Relaxed structures: SrAl

The outermost plane of Al on both faces of a (10-10) film of SrAl was replaced by Zn, Ga or In. The film has 24 atoms in its cell. They relaxed, at the in-plane lattice that an earlier step gave it.

A (10-10) film of SrAl, about 12 Å thick, relaxed in PBEsol:
24
Lattice="4.4655 0 0 0 16.5686 0 0 0 23.3143" pbc="T T F"
Al 0 4.142 6.54
Sr 0 10.207 6.865
Sr 0 14.645 6.865
Al 2.233 4.142 7.605
Al 2.233 12.426 7.776
Sr 0 1.858 9.022
Sr 0 6.426 9.022
Al 0 12.426 9.224
Al 2.233 4.142 10.223
Sr 2.233 10.19 10.465
Sr 2.233 14.663 10.465
Al 0 4.142 11.519
Al 0 12.426 11.795
Sr 2.233 1.906 12.849
Sr 2.233 6.378 12.849
Al 2.233 12.426 13.091
Al 0 4.142 14.09
Sr 0 10.142 14.292
Sr 0 14.711 14.292
Al 2.233 4.142 15.539
Al 2.233 12.426 15.709
Sr 0 1.923 16.449
Sr 0 6.361 16.449
Al 0 12.426 16.775

A (10-10) film of SrAl, about 12 Å thick, with Zn for the outermost Al, relaxed in PBEsol:
24
Lattice="4.4655 0 0 0 16.5686 0 0 0 23.2347" pbc="T T F"
Zn 0 4.142 6.684
Sr 0 10.208 6.804
Sr 0 14.645 6.804
Al 2.233 4.142 7.559
Al 2.233 12.426 7.729
Sr 0 1.843 8.985
Sr 0 6.441 8.985
Al 0 12.426 9.172
Al 2.233 4.142 10.169
Sr 2.233 10.188 10.41
Sr 2.233 14.665 10.41
Al 0 4.142 11.487
Al 0 12.426 11.748
Sr 2.233 1.903 12.825
Sr 2.233 6.381 12.825
Al 2.233 12.426 13.066
Al 0 4.142 14.062
Sr 0 10.127 14.25
Sr 0 14.725 14.25
Al 2.233 4.142 15.505
Al 2.233 12.426 15.675
Sr 0 1.923 16.431
Sr 0 6.361 16.431
Zn 0 12.426 16.551

A (10-10) film of SrAl, about 12 Å thick, with Ga for the outermost Al, relaxed in PBEsol:
24
Lattice="4.4655 0 0 0 16.5686 0 0 0 23.2347" pbc="T T F"
Ga 0 4.142 6.671
Sr 0 10.21 6.821
Sr 0 14.642 6.821
Al 2.233 4.142 7.564
Al 2.233 12.426 7.726
Sr 0 1.823 9.025
Sr 0 6.462 9.025
Al 0 12.426 9.179
Al 2.233 4.142 10.18
Sr 2.233 10.196 10.419
Sr 2.233 14.657 10.419
Al 0 4.142 11.483
Al 0 12.426 11.751
Sr 2.233 1.912 12.815
Sr 2.233 6.373 12.815
Al 2.233 12.426 13.055
Al 0 4.142 14.056
Sr 0 10.107 14.21
Sr 0 14.746 14.21
Al 2.233 4.142 15.509
Al 2.233 12.426 15.67
Sr 0 1.926 16.414
Sr 0 6.358 16.414
Ga 0 12.426 16.564

A (10-10) film of SrAl, about 12 Å thick, with In for the outermost Al, relaxed in PBEsol:
24
Lattice="4.4655 0 0 0 16.5686 0 0 0 23.2347" pbc="T T F"
In 0 4.142 6.172
Sr 0 10.197 6.774
Sr 0 14.656 6.774
Al 2.233 4.142 7.628
Al 2.233 12.426 7.68
Sr 0 1.893 8.965
Sr 0 6.391 8.965
Al 0 12.426 9.13
Al 2.233 4.142 10.232
Sr 2.233 10.189 10.377
Sr 2.233 14.664 10.377
Al 0 4.142 11.531
Al 0 12.426 11.703
Sr 2.233 1.905 12.858
Sr 2.233 6.379 12.858
Al 2.233 12.426 13.002
Al 0 4.142 14.104
Sr 0 10.178 14.269
Sr 0 14.675 14.269
Al 2.233 4.142 15.554
Al 2.233 12.426 15.607
Sr 0 1.912 16.46
Sr 0 6.372 16.46
In 0 12.426 17.062
